Relaxed structures: In2GaAlO6

In In2GaAlO6, one Al atom in 4 was replaced by Si, Zn or Hg. All runs used one cell of 40 atoms, in which the atoms and the lattice relaxed.

Si substituting for Al in In2GaAlO6 (R3), 1 in 4, relaxed in PBE (VASP):
{"group": "R3", "cell": {"a": 10.558, "c": 13.787}, "sites": [["Al", "9b", 0.0013, 0.4994, 0.3522], ["Ga", "3a", 0, 0, 0.855], ["Ga", "9b", 0.0066, 0.5005, 0.8585], ["In", "3a", 0, 0, 0.1248], ["In", "3a", 0, 0, 0.636], ["In", "9b", 0.0016, 0.501, 0.133], ["In", "9b", 0.0023, 0.5032, 0.6359], ["O", "9b", 0.0041, 0.8049, 0.0871], ["O", "9b", 0.005, 0.3073, 0.0885], ["O", "9b", 0.009, 0.1991, 0.5903], ["O", "9b", 0.0097, 0.701, 0.5879], ["O", "9b", 0.0138, 0.1455, 0.2563], ["O", "9b", 0.0259, 0.8616, 0.7537], ["O", "9b", 0.1549, 0.135, 0.4109], ["O", "9b", 0.1783, 0.0338, 0.9248], ["Si", "3a", 0, 0, 0.3466]]}

Zn substituting for Al in In2GaAlO6 (R3), 1 in 4, spin-polarized, relaxed in PBE (VASP):
{"group": "R3", "cell": {"a": 10.584, "c": 13.948}, "sites": [["Al", "9b", 0.0003, 0.5011, 0.3507], ["Ga", "3a", 0, 0, 0.8553], ["Ga", "9b", 0.1662, 0.8294, 0.1892], ["In", "3a", 0, 0, 0.1377], ["In", "3a", 0, 0, 0.638], ["In", "9b", 0.0013, 0.4999, 0.6375], ["In", "9b", 0.1677, 0.337, 0.4679], ["O", "9b", 0.0004, 0.8097, 0.0848], ["O", "9b", 0.0007, 0.3101, 0.0822], ["O", "9b", 0.0122, 0.6974, 0.591], ["O", "9b", 0.0133, 0.1974, 0.5875], ["O", "9b", 0.0196, 0.1627, 0.2497], ["O", "9b", 0.0256, 0.862, 0.7522], ["O", "9b", 0.1776, 0.0316, 0.9213], ["O", "9b", 0.1799, 0.6979, 0.0898], ["Zn", "3a", 0, 0, 0.3574]]}

Hg substituting for Al in In2GaAlO6 (R3), 1 in 4, spin-polarized, relaxed in PBE (VASP):
{"group": "R3", "cell": {"a": 10.676, "c": 14.151}, "sites": [["Al", "9b", 0.0015, 0.503, 0.3518], ["Ga", "3a", 0, 0, 0.8545], ["Ga", "9b", 0.1642, 0.8261, 0.1945], ["Hg", "3a", 0, 0, 0.3619], ["In", "3a", 0, 0, 0.1364], ["In", "3a", 0, 0, 0.6397], ["In", "9b", 0.0086, 0.5025, 0.6403], ["In", "9b", 0.168, 0.3419, 0.4703], ["O", "9b", 0.0127, 0.6958, 0.5934], ["O", "9b", 0.0134, 0.1665, 0.2432], ["O", "9b", 0.0145, 0.1949, 0.5844], ["O", "9b", 0.0206, 0.352, 0.744], ["O", "9b", 0.0255, 0.8629, 0.7514], ["O", "9b", 0.1479, 0.6698, 0.7498], ["O", "9b", 0.1628, 0.6994, 0.0931], ["O", "9b", 0.1765, 0.0325, 0.9196]]}
